Relaxed structures: Ga4SbAsBi2

In Ga4SbAsBi2, every Ga atom was replaced by Al, In or Tl. Each began in the structure of Ga4SbAsBi2, and the atoms and the lattice relaxed within its symmetry.

Ga4SbAsBi2 (I-4), relaxed in N12 (VASP):
{"group": "I-4", "cell": {"a": 6.135, "c": 12.199}, "sites": [["As", "2d", 0, 0.5, 0.75], ["Bi", "2a", 0, 0, 0], ["Bi", "2c", 0, 0.5, 0.25], ["Ga", "8g", 0.2249, 0.7367, 0.6296], ["Sb", "2b", 0, 0, 0.5]]}

Ga4SbAsBi2 (I-4), relaxed in r2SCAN+SOC (our DFT code):
{"group": "I-4", "cell": {"a": 6.136, "c": 12.217}, "sites": [["As", "2d", 0, 0.5, 0.75], ["Bi", "2a", 0, 0, 0], ["Bi", "2c", 0, 0.5, 0.25], ["Ga", "8g", 0.2267, 0.7368, 0.6295], ["Sb", "2b", 0, 0, 0.5]]}

Ga4SbAsBi2 (I-4), relaxed in PBE0 (our DFT code):
{"group": "I-4", "cell": {"a": 6.137, "c": 12.169}, "sites": [["As", "2d", 0, 0.5, 0.75], ["Bi", "2a", 0, 0, 0], ["Bi", "2c", 0, 0.5, 0.25], ["Ga", "8g", 0.2277, 0.7372, 0.6294], ["Sb", "2b", 0, 0, 0.5]]}

Ga4SbAsBi2 (I-4), relaxed in WC (SIESTA):
{"group": "I-4", "cell": {"a": 6.151, "c": 12.253}, "sites": [["As", "2d", 0, 0.5, 0.75], ["Bi", "2a", 0, 0, 0], ["Bi", "2c", 0, 0.5, 0.25], ["Ga", "8g", 0.2271, 0.7373, 0.6294], ["Sb", "2b", 0, 0, 0.5]]}

Al4SbAsBi2 (I-4), relaxed in PBEsol (our DFT code):
{"group": "I-4", "cell": {"a": 6.133, "c": 12.214}, "sites": [["Al", "8g", 0.2273, 0.7364, 0.6298], ["As", "2d", 0, 0.5, 0.75], ["Bi", "2a", 0, 0, 0], ["Bi", "2c", 0, 0.5, 0.25], ["Sb", "2b", 0, 0, 0.5]]}

Al4SbAsBi2 (I-4), relaxed in PBE0 (our DFT code):
{"group": "I-4", "cell": {"a": 6.133, "c": 12.223}, "sites": [["Al", "8g", 0.2282, 0.7367, 0.6298], ["As", "2d", 0, 0.5, 0.75], ["Bi", "2a", 0, 0, 0], ["Bi", "2c", 0, 0.5, 0.25], ["Sb", "2b", 0, 0, 0.5]]}

Al4SbAsBi2 (I-4), relaxed in HSE06 (our DFT code):
{"group": "I-4", "cell": {"a": 6.138, "c": 12.231}, "sites": [["Al", "8g", 0.2281, 0.7366, 0.6297], ["As", "2d", 0, 0.5, 0.75], ["Bi", "2a", 0, 0, 0], ["Bi", "2c", 0, 0.5, 0.25], ["Sb", "2b", 0, 0, 0.5]]}

Al4SbAsBi2 (I-4), relaxed in WC (SIESTA):
{"group": "I-4", "cell": {"a": 6.162, "c": 12.276}, "sites": [["Al", "8g", 0.2274, 0.7367, 0.6297], ["As", "2d", 0, 0.5, 0.75], ["Bi", "2a", 0, 0, 0], ["Bi", "2c", 0, 0.5, 0.25], ["Sb", "2b", 0, 0, 0.5]]}

In4SbAsBi2 (I-4), relaxed in PBEsol (our DFT code):
{"group": "I-4", "cell": {"a": 6.515, "c": 12.972}, "sites": [["As", "2d", 0, 0.5, 0.75], ["Bi", "2a", 0, 0, 0], ["Bi", "2c", 0, 0.5, 0.25], ["In", "8g", 0.2293, 0.7382, 0.6293], ["Sb", "2b", 0, 0, 0.5]]}

In4SbAsBi2 (I-4), relaxed in HSE06 (our DFT code):
{"group": "I-4", "cell": {"a": 6.54, "c": 13.029}, "sites": [["As", "2d", 0, 0.5, 0.75], ["Bi", "2a", 0, 0, 0], ["Bi", "2c", 0, 0.5, 0.25], ["In", "8g", 0.23, 0.7384, 0.6292], ["Sb", "2b", 0, 0, 0.5]]}

In4SbAsBi2 (I-4), relaxed in WC (SIESTA):
{"group": "I-4", "cell": {"a": 6.541, "c": 13.032}, "sites": [["As", "2d", 0, 0.5, 0.75], ["Bi", "2a", 0, 0, 0], ["Bi", "2c", 0, 0.5, 0.25], ["In", "8g", 0.2297, 0.7385, 0.6292], ["Sb", "2b", 0, 0, 0.5]]}

Tl4SbAsBi2 (I-4), relaxed in PBEsol (our DFT code):
{"group": "I-4", "cell": {"a": 6.659, "c": 13.24}, "sites": [["As", "2d", 0, 0.5, 0.75], ["Bi", "2a", 0, 0, 0], ["Bi", "2c", 0, 0.5, 0.25], ["Sb", "2b", 0, 0, 0.5], ["Tl", "8g", 0.2296, 0.7387, 0.6293]]}

Tl4SbAsBi2 (I-4), relaxed in N12 (VASP):
{"group": "I-4", "cell": {"a": 6.729, "c": 13.363}, "sites": [["As", "2d", 0, 0.5, 0.75], ["Bi", "2a", 0, 0, 0], ["Bi", "2c", 0, 0.5, 0.25], ["Sb", "2b", 0, 0, 0.5], ["Tl", "8g", 0.2278, 0.7385, 0.6293]]}

Tl4SbAsBi2 (I-4), relaxed in r2SCAN+SOC (our DFT code):
{"group": "I-4", "cell": {"a": 6.704, "c": 13.352}, "sites": [["As", "2d", 0, 0.5, 0.75], ["Bi", "2a", 0, 0, 0], ["Bi", "2c", 0, 0.5, 0.25], ["Sb", "2b", 0, 0, 0.5], ["Tl", "8g", 0.2281, 0.7385, 0.6295]]}

Tl4SbAsBi2 (I-4), relaxed in HSE06 (our DFT code):
{"group": "I-4", "cell": {"a": 6.682, "c": 13.293}, "sites": [["As", "2d", 0, 0.5, 0.75], ["Bi", "2a", 0, 0, 0], ["Bi", "2c", 0, 0.5, 0.25], ["Sb", "2b", 0, 0, 0.5], ["Tl", "8g", 0.2301, 0.7388, 0.6291]]}

Tl4SbAsBi2 (I-4), relaxed in WC (SIESTA):
{"group": "I-4", "cell": {"a": 6.697, "c": 13.323}, "sites": [["As", "2d", 0, 0.5, 0.75], ["Bi", "2a", 0, 0, 0], ["Bi", "2c", 0, 0.5, 0.25], ["Sb", "2b", 0, 0, 0.5], ["Tl", "8g", 0.23, 0.7388, 0.6293]]}

Al4SbAsBi2 (I-4), held on the lattice of Ga4SbAsBi2, relaxed in r2SCAN (our DFT code):
{"group": "I-4", "cell": {"a": 6.13, "c": 12.203}, "sites": [["Al", "8g", 0.2275, 0.7363, 0.6299], ["As", "2d", 0, 0.5, 0.75], ["Bi", "2a", 0, 0, 0], ["Bi", "2c", 0, 0.5, 0.25], ["Sb", "2b", 0, 0, 0.5]]}

Al4SbAsBi2 (I-4), held on the lattice of Ga4SbAsBi2, relaxed in PBEsol (our DFT code):
{"group": "I-4", "cell": {"a": 6.112, "c": 12.165}, "sites": [["Al", "8g", 0.2273, 0.7364, 0.6299], ["As", "2d", 0, 0.5, 0.75], ["Bi", "2a", 0, 0, 0], ["Bi", "2c", 0, 0.5, 0.25], ["Sb", "2b", 0, 0, 0.5]]}

Al4SbAsBi2 (I-4), held on the lattice of Ga4SbAsBi2, relaxed in HSE06 (our DFT code):
{"group": "I-4", "cell": {"a": 6.136, "c": 12.216}, "sites": [["Al", "8g", 0.2281, 0.7366, 0.6298], ["As", "2d", 0, 0.5, 0.75], ["Bi", "2a", 0, 0, 0], ["Bi", "2c", 0, 0.5, 0.25], ["Sb", "2b", 0, 0, 0.5]]}

Al4SbAsBi2 (I-4), held on the lattice of Ga4SbAsBi2, relaxed in WC (SIESTA):
{"group": "I-4", "cell": {"a": 6.151, "c": 12.254}, "sites": [["Al", "8g", 0.2274, 0.7367, 0.6297], ["As", "2d", 0, 0.5, 0.75], ["Bi", "2a", 0, 0, 0], ["Bi", "2c", 0, 0.5, 0.25], ["Sb", "2b", 0, 0, 0.5]]}
